Relaxed structures: IrAl3

Films of IrAl3 with (11-20) faces were cut to different thicknesses. Each has the bulk's composition, and bare surfaces. The in-plane lattice was held at the bulk's, and all atoms relaxed.

IrAl3 (P63/mmc), relaxed in PBE (Quantum ESPRESSO):
{"group": "P6_3/mmc", "cell": {"a": 4.298, "c": 7.798}, "sites": [["Al", "2b", 0, 0, 0.25], ["Al", "4f", "1/3", "2/3", 0.5792], ["Ir", "2c", "1/3", "2/3", 0.25]]}

The (11-20) surface of IrAl3 (P63/mmc), 4.3 Å film, relaxed in PBE (Quantum ESPRESSO):
16
Lattice="7.7977 0 0 0 7.445 0 0 0 15.1485" pbc="T T F"
Al 5.848 3.526 6.251
Al 1.949 3.919 6.251
Al 0.599 1.2 6.557
Al 3.3 1.2 6.557
Al 4.498 6.245 6.557
Al 7.199 6.245 6.557
Ir 5.848 1.079 6.765
Ir 1.949 6.366 6.765
Ir 1.949 2.644 8.383
Ir 5.848 4.801 8.383
Al 4.498 2.523 8.591
Al 7.199 2.523 8.591
Al 0.599 4.922 8.591
Al 3.3 4.922 8.591
Al 1.949 0.196 8.897
Al 5.848 7.249 8.897

The (11-20) surface of IrAl3 (P63/mmc), 4.3 Å film, relaxed in LDA (SIESTA):
16
Lattice="7.692 0 0 0 7.3494 0 0 0 15.1485" pbc="T T F"
Al 5.769 3.45 6.237
Al 1.923 3.9 6.237
Al 0.587 1.193 6.557
Al 3.259 1.193 6.557
Al 4.433 6.156 6.557
Al 7.105 6.156 6.557
Ir 5.769 1.051 6.807
Ir 1.923 6.299 6.807
Ir 1.923 2.624 8.341
Ir 5.769 4.726 8.341
Al 4.433 2.482 8.591
Al 7.105 2.482 8.591
Al 0.587 4.868 8.591
Al 3.259 4.868 8.591
Al 1.923 0.225 8.911
Al 5.769 7.124 8.911

The (11-20) surface of IrAl3 (P63/mmc), 6.4 Å film, relaxed in PBE (Quantum ESPRESSO):
24
Lattice="7.7977 0 0 0 7.445 0 0 0 17.297" pbc="T T F"
Al 0.6 1.225 6.426
Al 3.299 1.225 6.426
Al 5.848 3.622 6.394
Al 1.949 3.823 6.394
Al 4.498 6.22 6.426
Al 7.198 6.22 6.426
Ir 5.848 1.134 6.645
Ir 1.949 6.311 6.645
Al 1.949 0.159 8.649
Al 4.512 2.435 8.649
Al 7.184 2.435 8.649
Ir 1.949 2.657 8.649
Ir 5.848 4.788 8.649
Al 0.614 5.01 8.649
Al 3.285 5.01 8.649
Al 5.848 7.286 8.649
Ir 5.848 1.134 10.652
Ir 1.949 6.311 10.652
Al 0.6 1.225 10.871
Al 3.299 1.225 10.871
Al 5.848 3.622 10.903
Al 1.949 3.823 10.903
Al 4.498 6.22 10.871
Al 7.198 6.22 10.871

The (11-20) surface of IrAl3 (P63/mmc), 6.4 Å film, relaxed in LDA (SIESTA):
24
Lattice="7.692 0 0 0 7.3494 0 0 0 17.297" pbc="T T F"
Al 5.769 3.571 6.409
Al 1.923 3.778 6.409
Al 0.592 1.217 6.455
Al 3.254 1.217 6.455
Al 4.438 6.133 6.455
Al 7.1 6.133 6.455
Ir 5.769 1.113 6.673
Ir 1.923 6.236 6.673
Al 1.923 0.153 8.649
Al 4.455 2.402 8.649
Al 7.083 2.402 8.649
Ir 1.923 2.615 8.649
Ir 5.769 4.734 8.649
Al 0.609 4.947 8.649
Al 3.237 4.947 8.649
Al 5.769 7.197 8.649
Ir 5.769 1.113 10.624
Ir 1.923 6.236 10.624
Al 0.592 1.217 10.842
Al 3.254 1.217 10.842
Al 4.438 6.133 10.842
Al 7.1 6.133 10.842
Al 5.769 3.571 10.888
Al 1.923 3.778 10.888

The (11-20) surface of IrAl3 (P63/mmc), 8.6 Å film, relaxed in PBE (Quantum ESPRESSO):
32
Lattice="7.7977 0 0 0 7.445 0 0 0 19.4455" pbc="T T F"
Al 0.623 1.214 6.414
Al 3.275 1.214 6.414
Al 5.848 3.659 6.373
Al 1.949 3.786 6.373
Al 4.522 6.231 6.414
Al 7.174 6.231 6.414
Ir 5.848 1.164 6.655
Ir 1.949 6.281 6.655
Al 4.505 2.443 8.592
Al 7.192 2.443 8.592
Al 0.606 5.002 8.592
Al 3.293 5.002 8.592
Al 1.949 0.13 8.676
Ir 1.949 2.615 8.677
Ir 5.848 4.83 8.677
Al 5.848 7.315 8.676
Ir 5.848 1.107 10.769
Al 5.848 3.593 10.77
Al 1.949 3.852 10.77
Ir 1.949 6.338 10.769
Al 0.606 1.28 10.853
Al 3.293 1.28 10.853
Al 4.505 6.165 10.853
Al 7.192 6.165 10.853
Ir 1.949 2.559 12.79
Ir 5.848 4.886 12.79
Al 4.522 2.508 13.031
Al 7.174 2.508 13.031
Al 0.623 4.937 13.031
Al 3.275 4.937 13.031
Al 1.949 0.063 13.073
Al 5.848 7.382 13.073

The (11-20) surface of IrAl3 (P63/mmc), 8.6 Å film, relaxed in LDA (SIESTA):
32
Lattice="7.692 0 0 0 7.3494 0 0 0 19.4455" pbc="T T F"
Al 5.769 3.596 6.393
Al 1.923 3.754 6.393
Al 0.614 1.203 6.467
Al 3.232 1.203 6.467
Al 4.46 6.147 6.467
Al 7.078 6.147 6.467
Ir 5.769 1.135 6.704
Ir 1.923 6.214 6.704
Al 4.448 2.41 8.61
Al 7.09 2.41 8.61
Al 0.602 4.94 8.61
Al 3.244 4.94 8.61
Al 1.923 0.12 8.701
Ir 1.923 2.574 8.673
Ir 5.769 4.776 8.673
Al 5.769 7.229 8.701
Al 5.769 3.555 10.744
Al 1.923 3.795 10.744
Ir 5.769 1.101 10.772
Al 0.602 1.265 10.836
Al 3.244 1.265 10.836
Al 4.448 6.085 10.836
Al 7.09 6.085 10.836
Ir 1.923 6.248 10.772
Ir 1.923 2.539 12.742
Ir 5.769 4.81 12.742
Al 4.46 2.472 12.978
Al 7.078 2.472 12.978
Al 0.614 4.877 12.978
Al 3.232 4.877 12.978
Al 1.923 0.079 13.052
Al 5.769 7.27 13.052

The (11-20) surface of IrAl3 (P63/mmc), 10.7 Å film, relaxed in PBE (Quantum ESPRESSO):
40
Lattice="7.7977 0 0 0 7.445 0 0 0 21.594" pbc="T T F"
Al 5.848 3.685 6.35
Al 1.949 3.76 6.35
Al 0.628 1.209 6.396
Al 3.271 1.209 6.396
Al 4.527 6.236 6.396
Al 7.17 6.236 6.396
Ir 5.848 1.181 6.657
Ir 1.949 6.264 6.657
Al 4.511 2.465 8.565
Al 7.185 2.465 8.565
Al 0.612 4.98 8.565
Al 3.286 4.98 8.565
Al 1.949 0.11 8.673
Ir 1.949 2.597 8.694
Ir 5.848 4.848 8.694
Al 5.848 7.335 8.673
Ir 5.848 1.139 10.797
Al 0.602 1.306 10.797
Al 3.296 1.306 10.797
Al 5.848 3.613 10.797
Al 1.949 3.832 10.797
Al 4.501 6.139 10.797
Al 7.195 6.139 10.797
Ir 1.949 6.306 10.797
Al 1.949 0.11 12.921
Ir 1.949 2.597 12.9
Ir 5.848 4.848 12.9
Al 5.848 7.335 12.921
Al 4.511 2.465 13.029
Al 7.185 2.465 13.029
Al 0.612 4.98 13.029
Al 3.286 4.98 13.029
Ir 5.848 1.181 14.937
Ir 1.949 6.264 14.937
Al 0.628 1.209 15.198
Al 3.271 1.209 15.198
Al 5.848 3.685 15.244
Al 1.949 3.76 15.244
Al 4.527 6.236 15.198
Al 7.17 6.236 15.198

The (11-20) surface of IrAl3 (P63/mmc), 10.7 Å film, relaxed in LDA (SIESTA):
40
Lattice="7.692 0 0 0 7.3494 0 0 0 21.594" pbc="T T F"
Al 5.769 3.624 6.391
Al 1.923 3.725 6.391
Al 0.618 1.199 6.462
Al 3.228 1.199 6.462
Al 4.464 6.151 6.462
Al 7.074 6.151 6.462
Ir 5.769 1.154 6.715
Ir 1.923 6.196 6.715
Al 4.455 2.432 8.601
Al 7.083 2.432 8.601
Al 0.609 4.917 8.601
Al 3.237 4.917 8.601
Al 1.923 0.105 8.705
Ir 1.923 2.558 8.713
Ir 5.769 4.792 8.713
Al 5.769 7.245 8.705
Ir 5.769 1.136 10.797
Al 0.597 1.288 10.797
Al 3.249 1.288 10.797
Al 5.769 3.579 10.797
Al 1.923 3.77 10.797
Al 4.443 6.061 10.797
Al 7.095 6.061 10.797
Ir 1.923 6.213 10.797
Al 1.923 0.105 12.889
Ir 1.923 2.558 12.881
Ir 5.769 4.792 12.881
Al 5.769 7.245 12.889
Al 4.455 2.432 12.993
Al 7.083 2.432 12.993
Al 0.609 4.917 12.993
Al 3.237 4.917 12.993
Ir 5.769 1.154 14.879
Ir 1.923 6.196 14.879
Al 0.618 1.199 15.132
Al 3.228 1.199 15.132
Al 4.464 6.151 15.132
Al 7.074 6.151 15.132
Al 5.769 3.624 15.203
Al 1.923 3.725 15.203
